Computed properties of MgCd2Zn3Se6 (P31m)

MgCd2Zn3Se6 was derived from MgZnSe2 (P3m1; itself made from MgZnO2 by substitution) by replacing 66.7% of the Mg by Cd in an ordered pattern.

The geometry is from LDA (our DFT code, 420 eV cutoff) under symmetry constraints. Single-point runs followed with the hybrid HSE06 (VASP). Values from PBE+D3(BJ)+U (VASP; U = 5 eV on Zn d) and the machine-learned potential PET-OMat-S follow a separate relaxation.

Computing times, on virtual CPUs of a shared Intel Xeon (Granite Rapids) server
Method | k-points | One run
LDA (our DFT code) | 4×4×4 | 80 s on 1 CPU
PBE+D3(BJ)+U (VASP) | 4×4×4 | not given
GLLB-SC (GPAW) | 4×4×4 | not given
HSE06 (VASP) | 2×2×2 | not given
PET-OMat-S | n/a | under 1 s on 1 CPU
One run is the wall time to compute the 12-atom cell from scratch, at fixed geometry with those k-points, plus any analysis of its bands, orbitals and charges, which differs between methods.

Band gap (eV): LDA gives 0.99, HSE06 gives 2.34, PBE+D3(BJ)+U gives 1.24
Formation energy (eV/atom): LDA gives −0.695, PET-OMat-S gives −0.751
Volume per atom (Å³): LDA gives 23.94, PBE+D3(BJ)+U gives 24.89, PET-OMat-S gives 26.21
Bulk modulus (GPa): LDA gives 61, PET-OMat-S gives 49
Harmonic-mean electron mass (m_e): LDA gives 0.094, PBE+D3(BJ)+U gives 0.116
Harmonic-mean hole mass (m_e): LDA gives 0.26, PBE+D3(BJ)+U gives 0.33

In LDA the gap is direct in this ordered cell; the valence edge is mainly Se p; the conduction edge is mainly Zn s and Se s.

At 0 K, LDA finds no imaginary vibration at the zone centre.

Trigonal, P31m (No. 157), with a = 7.021 Å, c = 6.728 Å
Cd 2b (1/3, 2/3, 0.511)
Mg 1a (0, 0, 0.510)
Zn 3c (0, 0.3319, 0.005)
Se 2b (1/3, 2/3, 0.897), 1a (0, 0, 0.889), 3c (0, 0.3262, 0.363)

Mg has 4 Se at 2.49 to 2.55 Å; Zn has 4 Se at 2.41 to 2.46 Å; Cd has 4 Se at 2.57 to 2.60 Å.